Relaxed structures: GeSe2

In a sheet of GeSe2, every Ge atom was replaced by Ti, Zr or Hf. Each began in the structure of GeSe2, and the atoms and the in-plane lattice relaxed within its symmetry.

A sheet of ZrSe2, relaxed in PBEsol (Quantum ESPRESSO):
3
Lattice="3.7378 0 0 -1.8689 3.237 0 0 0 16.2503" pbc="T T F"
Se 0 2.158 6.546
Zr 0 0 8.125
Se 1.869 1.079 9.704

A sheet of HfSe2, relaxed in PBEsol (Quantum ESPRESSO):
3
Lattice="3.7104 0 0 -1.8552 3.2133 0 0 0 16.2384" pbc="T T F"
Se 0 2.142 6.549
Hf 0 0 8.119
Se 1.855 1.071 9.69

A sheet of TiSe2, held on the lattice of GeSe2, relaxed in PBEsol (Quantum ESPRESSO):
3
Lattice="3.561 0 0 -1.7805 3.0839 0 0 0 16.0353" pbc="T T F"
Se 0 2.056 6.509
Ti 0 0 8.018
Se 1.781 1.028 9.526
